Crystal record: Ba2CuH6 (I4/mmm)

Ba2CuH6 was derived from Ba2CuF6 (I4/mmm) by replacing F by H.

Method
We optimised the atoms and lattice with plane-wave r2SCAN in VASP, keeping the symmetry. For comparison we relaxed it with PBEsol (GPAW), the machine-learned potential SevenNet-0 and OFR2 (VASP).

Computing times, on virtual CPUs of a shared Intel Xeon server
Method | k-points | One run
r2SCAN (VASP) | 8×8×8 | not given
r2SCAN (GPAW) | 8×8×8 | 4.2 min on 8 CPUs
PBEsol (GPAW) | 8×8×8 | 1.9 min on 4 CPUs
TPSS (VASP) | 8×8×8 | not given
OFR2 (VASP) | 8×8×8 | not given
HSE06 (VASP) | 8×8×8 | not given
SevenNet-0 | n/a | under 1 s on 1 CPU
One run is the wall time to compute the 9-atom cell from scratch, at fixed geometry with those k-points, plus any analysis of its bands, orbitals and charges, which differs between methods. HSE06 (VASP) takes its exact exchange from every second k-point along each axis.

A machine-learned potential finds that this structure, once disturbed, distorts and gains at least 7 meV per atom. OFR2 is an orbital-free form of r2SCAN, made for metals, which takes the density's Laplacian in place of the kinetic energy density. The density of states is a broadened average over interpolated bands, and can be 20% or more from the value at the Fermi level itself.

Structure
The crystal is tetragonal (I4/mmm). Its primitive cell in POSCAR format:
Ba2CuH6
1.0
0 -4.02 0
-4.02 0 0
2.01 -2.01 -7.4386
H Cu Ba
6 1 2
Direct
0.5 0 0
0 0.5 0
0.75 0.75 0.5
0.25 0.25 0.5
0.1052 0.8948 0.7896
0.8948 0.1052 0.2104
0 0 0
0.3595 0.6405 0.2809
0.6405 0.3595 0.7191

Stability
At 0 K, SevenNet-0 finds it unstable, with imaginary vibration at the zone centre (down to 714i cm⁻¹).

Properties
Formation energy (eV/atom): r2SCAN gives −0.397, PBEsol gives −0.362, SevenNet-0 gives −0.354, OFR2 gives −0.393
Volume per atom (Å³): r2SCAN gives 13.36, PBEsol gives 12.88, SevenNet-0 gives 13.84, OFR2 gives 12.84
Bulk modulus (GPa): SevenNet-0 gives 40
Density of states at E_F (states/eV per atom): r2SCAN gives 0.15, PBEsol gives 0.15, OFR2 gives 0.15

It has no band gap in r2SCAN, and the states at the Fermi level are mainly Cu d and H s. It has none in HSE06 either.